Orthorhombic Zr3AgAu5Al3 from first principles

This crystal was derived from ZrAu2Al (Fm-3m) by replacing 16.7% of the Au by Pd in an ordered pattern, then replacing Pd by Ag.

Structure relaxed by r2SCAN in a DFT program. Relaxed separately: the hybrid HSE06, PBEsol and the hybrid HSEsol+SOC.

Computing times, on virtual CPUs of a shared AMD EPYC server
Method | k-points | One run
r2SCAN | 6×6×6 | 2.2 min on 1 CPU
PBEsol | 6×6×6 | 88 s on 1 CPU
r2SCAN+rVV10 | 6×6×6 | 65 s on 1 CPU
HSE06 | 6×6×6 | 89 s on 8 CPUs
HSEsol+SOC | 6×6×6 | 8.2 min on 16 CPUs
One run is the wall time to compute the 12-atom cell from scratch, at fixed geometry with those k-points, plus any analysis of its bands, orbitals and charges, which differs between methods.

HSE06 tends to make a metal's bands too wide and its moments too large, so a GGA is often nearer to measurement. HSEsol+SOC tends to make a metal's bands too wide and its moments too large, so a GGA is often nearer to measurement. HSEsol is HSE06's screened hybrid on PBEsol in place of PBE. The density of states is a broadened average over interpolated bands, and can be 20% or more from the value at the Fermi level itself.

data_Zr3AgAu5Al3
_symmetry_space_group_name_H-M 'Imm2'
_symmetry_Int_Tables_number 44
_cell_length_a 4.657
_cell_length_b 14.144
_cell_length_c 6.59
_cell_angle_alpha 90
_cell_angle_beta 90
_cell_angle_gamma 90
loop_
_atom_site_label
_atom_site_fract_x
_atom_site_fract_y
_atom_site_fract_z
Al1 0 0 0.5058
Al2 0 0.3346 0.5008
Zr1 0 0 0.9795
Zr2 0 0.3281 0.0081
Ag1 0.5 0 0.2511
Au1 0 0.1737 0.7499
Au2 0 0.5 0.2337
Au3 0 0.1494 0.2562

Property | r2SCAN | HSE06 | PBEsol | HSEsol+SOC
Formation energy (eV/atom) | −0.530 | −0.529 | −0.536 | n/a
Volume per atom (Å³) | 18.09 | 18.05 | 17.73 | 17.55
Bulk modulus (GPa) | n/a | n/a | 146 | n/a
Density of states within 0.4 eV of E_F (states/eV per atom) | 0.32 | 0.27 | 0.36 | 0.27
Shear modulus (GPa) | n/a | n/a | 24 | n/a
Debye temperature from elasticity (K) | n/a | n/a | 189 | n/a

It has no band gap in r2SCAN. It has none in HSE06 or HSEsol+SOC either. The force field EAM disagrees on the bulk modulus, giving 105 GPa.

At 0 K, r2SCAN finds no imaginary vibration at the zone centre.